Cubic PtCuAl2 from first principles

PtCuAl2 was built from PtNiAl2 (Fm-3m) by replacing Ni by Cu.

We optimised the atoms and lattice with plane-wave r2SCAN in VASP, keeping the symmetry. For comparison we relaxed it with the hybrid HSE06 (VASP).

Computing times, on virtual CPUs of a shared Intel Xeon server
Method | k-points | One run
r2SCAN (VASP) | 10×10×10 | 1.8 min on 1 CPU
r2SCAN+rVV10 (VASP) | 10×10×10 | 3.4 min on 1 CPU
HSE06 (VASP) | 8×8×8 | 3.4 min on 16 CPUs
One run is the wall time to compute the 4-atom cell from scratch, at fixed geometry with those k-points, plus any analysis of its bands, orbitals and charges, which differs between methods. HSE06 (VASP) takes its exact exchange from every second k-point along each axis.

The thermal expansion is from quasi-harmonic theory to first order, for the perfect crystal. Against 74 measured crystals, r2SCAN's mean coefficient was typically 10% off, and one time in ten 30% or more. PBEsol's was no worse, at 9% and 21%. The phonons were computed in supercells, with k-meshes of their own and a smearing of 0.3 eV. The learned potential's expansion is only a rough guide: typically 10% off PBEsol's, and at times a third or more. A metal's electrons add a small part, which the learned potential leaves out. The heat capacity is that of harmonic phonons and any free electrons at the static lattice, with the work of expansion. Against 65 measured crystals, the heat capacity in r2SCAN or PBEsol was typically 1.5% off, and one time in ten 5% or more. HSE06 tends to make a metal's bands too wide and its moments too large, so a GGA is often nearer to measurement.

Formation energy (eV/atom): r2SCAN gives −0.704, HSE06 gives −0.770
Volume per atom (Å³): r2SCAN gives 13.67, HSE06 gives 13.76
Mean linear thermal expansion coefficient at 300 K (10⁻⁶/K): r2SCAN gives 13.5
Heat capacity at constant pressure at 300 K (J/(K·mol of atoms)): r2SCAN gives 23.7

It has no band gap in r2SCAN. It has none in HSE06 either. The machine-learned potential PET-OMAD-S disagrees on the mean linear thermal expansion coefficient at 300 K, giving 19.1 × 10⁻⁶/K. Local-orbital BLYP in the program SIESTA disagrees on the volume per atom, giving 14.78 Å³.

At 0 K, r2SCAN finds no imaginary vibration at the zone centre.

The crystal is cubic (Fm-3m). Its primitive cell in fractional coordinates:
a, b, c = 4.261, 4.261, 4.261 Å; α, β, γ = 60°, 60°, 60°
Al 0.25 0.25 0.25
Al 0.75 0.75 0.75
Cu 0 0 0
Pt 0.5 0.5 0.5